Relaxed structures: ScPS4

Sheets with different numbers of (001) layers were taken from layered ScPS4, stacked as in the bulk. Each sheet stands free in vacuum, and its atoms and in-plane lattice relaxed.

ScPS4 (P-1), relaxed in rVV10 (our DFT code):
{"group": "P-1", "cell": {"a": 6.278, "b": 6.508, "c": 6.624, "alpha": 85.46, "beta": 88.44, "gamma": 81.14}, "sites": [["P", "2i", 0.3102, 0.7652, 0.8053], ["S", "2i", 0.0829, 0.0308, 0.7415], ["S", "2i", 0.1163, 0.5372, 0.7789], ["S", "2i", 0.4037, 0.7814, 0.1024], ["S", "2i", 0.4204, 0.2633, 0.3734], ["Sc", "2i", 0.2054, 0.1962, 0.0668]]}

A sheet of ScPS4 (P-1), 1 layer, relaxed in HSE06+D3 (VASP):
12
Lattice="6.1935 0.0111 0 -0.9773 6.3872 0 0 0 17.9303" pbc="T T F"
S 3.263 1.819 6.518
S -0.48 6.343 7.245
S 0.254 3.054 7.537
P 1.66 1.585 7.682
S 2.919 5.065 8.322
Sc 4.721 1.29 8.539
Sc 0.495 5.108 9.391
S 2.297 1.334 9.608
P 3.556 4.814 10.248
S 4.962 3.344 10.393
S 5.696 0.056 10.685
S 1.954 4.579 11.413

A sheet of ScPS4 (P-1), 1 layer, relaxed in rVV10 (our DFT code):
12
Lattice="6.2511 0.0149 0 -0.9824 6.4312 0 0 0 17.9303" pbc="T T F"
S 3.313 1.85 6.491
S -0.493 6.385 7.225
S 0.239 3.106 7.503
P 1.674 1.613 7.662
S 2.951 5.09 8.305
Sc 4.769 1.311 8.538
Sc 0.5 5.135 9.393
S 2.318 1.356 9.625
P 3.595 4.833 10.268
S 5.03 3.34 10.428
S 5.762 0.061 10.706
S 1.955 4.596 11.439

A sheet of ScPS4 (P-1), 1 layer, relaxed in r2SCAN+D3(BJ) (our DFT code):
12
Lattice="6.176 0.0357 0 -0.9491 6.3771 0 0 0 17.9303" pbc="T T F"
S 3.268 1.827 6.508
S -0.458 6.338 7.24
S 0.246 3.078 7.516
P 1.657 1.6 7.677
S 2.936 5.056 8.315
Sc 4.715 1.318 8.545
Sc 0.512 5.095 9.385
S 2.29 1.357 9.615
P 3.57 4.813 10.254
S 4.98 3.335 10.414
S 5.685 0.075 10.69
S 1.959 4.586 11.422

A sheet of ScPS4 (P-1), 2 layers, relaxed in HSE06+D3 (VASP):
24
Lattice="6.1987 0.0033 0 -0.986 6.3927 0 0 0 24.5325" pbc="T T F"
S 3.274 1.8 6.391
S -0.474 6.327 7.114
S 0.268 3.031 7.417
P 1.674 1.561 7.559
S 2.925 5.044 8.183
Sc 4.736 1.263 8.406
Sc 0.502 5.093 9.259
S 2.314 1.305 9.484
P 3.564 4.787 10.107
S 4.977 3.327 10.259
S 5.707 0.031 10.537
S 1.962 4.529 11.265
S 3.428 1.368 13.267
S -0.316 5.867 13.995
S 0.413 2.57 14.273
P 1.827 1.11 14.426
S 3.077 4.592 15.048
Sc 4.889 0.805 15.273
Sc 0.655 4.634 16.127
S 2.466 0.854 16.349
P 3.717 4.337 16.974
S 5.123 2.866 17.115
S 4.879 5.963 17.418
S 2.116 4.098 18.142

A sheet of ScPS4 (P-1), 2 layers, relaxed in rVV10 (our DFT code):
24
Lattice="6.265 0.0083 0 -0.9913 6.4331 0 0 0 24.5325" pbc="T T F"
S 3.306 1.85 6.485
S -0.503 6.386 7.218
S 0.235 3.104 7.509
P 1.672 1.61 7.664
S 2.944 5.083 8.291
Sc 4.771 1.308 8.521
Sc 0.495 5.142 9.388
S 2.322 1.353 9.628
P 3.594 4.828 10.251
S 5.043 3.35 10.429
S 5.759 0.073 10.665
S 1.958 4.559 11.423
S 3.495 1.381 13.11
S -0.306 5.867 13.867
S 0.41 2.589 14.103
P 1.859 1.112 14.281
S 3.131 4.587 14.904
Sc 4.958 0.798 15.144
Sc 0.682 4.631 16.011
S 2.51 0.856 16.242
P 3.781 4.33 16.868
S 5.218 2.835 17.024
S 4.965 5.987 17.315
S 2.148 4.09 18.047

A sheet of ScPS4 (P-1), 2 layers, relaxed in r2SCAN+D3(BJ) (our DFT code):
24
Lattice="6.1847 0.0273 0 -0.959 6.3736 0 0 0 24.5325" pbc="T T F"
S 3.264 1.825 6.492
S -0.466 6.331 7.223
S 0.247 3.073 7.511
P 1.658 1.594 7.667
S 2.931 5.044 8.291
Sc 4.717 1.311 8.52
Sc 0.51 5.095 9.371
S 2.297 1.35 9.606
P 3.57 4.8 10.227
S 4.992 3.337 10.405
S 5.684 0.081 10.643
S 1.962 4.54 11.392
S 3.439 1.364 13.141
S -0.283 5.823 13.889
S 0.41 2.567 14.128
P 1.831 1.104 14.306
S 3.104 4.555 14.926
Sc 4.892 0.809 15.161
Sc 0.684 4.593 16.013
S 2.47 0.86 16.242
P 3.743 4.31 16.865
S 5.155 2.831 17.022
S 4.908 5.947 17.309
S 2.138 4.079 18.04
